Tetragonal Sb2AlNAs2 from first principles

Sb2AlNAs2 was modelled from In2AlNAs2 (I-4m2; itself made from InAs by substitution) by replacing In by Sb.

The geometry is from r2SCAN (VASP, 520 eV cutoff) under symmetry constraints. Values from PBEsol (VASP) and the machine-learned potential PET-MAD-S 1.6 follow a separate relaxation.

Computing times, on virtual CPUs of a shared Intel Xeon server
Method | k-points | One run
r2SCAN (VASP) | 9×9×9 | not given
r2SCAN (GPAW) | 9×9×9 | 17 min on 8 CPUs
PBEsol (VASP) | 9×9×9 | not given
SCAN (VASP) | 9×9×9 | not given
HSE03 (VASP) | 5×5×5 | not given
PET-MAD-S 1.6 | n/a | under 1 s on 1 CPU
One run is the wall time to compute the 6-atom cell from scratch, at fixed geometry with those k-points, plus any analysis of its bands, orbitals and charges, which differs between methods.

A machine-learned potential finds that this structure, once disturbed, distorts and gains at least 103 meV per atom. The density of states is a broadened average over interpolated bands, and can be 20% or more from the value at the Fermi level itself.

The crystal is tetragonal (I-4m2). Its primitive cell in extended XYZ format, in Å:
6
Lattice="0 -4.1681 0 -4.1681 0 0 2.0841 -2.0841 -8.1905" pbc="T T T"
N -2.084 -2.084 0
Al 0 -2.084 -4.095
As -2.084 -2.084 -5.426
As 0 -4.168 -2.765
Sb -2.084 -4.168 -0.88
Sb -2.084 -4.168 -7.31

Method | Formation energy (eV/atom) | Volume per atom (Å³) | Density of states at E_F (states/eV per atom) | Highest phonon at Γ (cm⁻¹)
r2SCAN | 0.271 | 23.72 | 0.37 | n/a
PBEsol | 0.274 | 23.40 | 0.38 | 326
PET-MAD-S 1.6 | 0.296 | 23.23 | n/a | 327

It has no band gap in r2SCAN.

At 0 K, PBEsol finds it unstable, with imaginary vibration at the zone centre (down to 121i cm⁻¹). In r2SCAN it is unstable against its elements.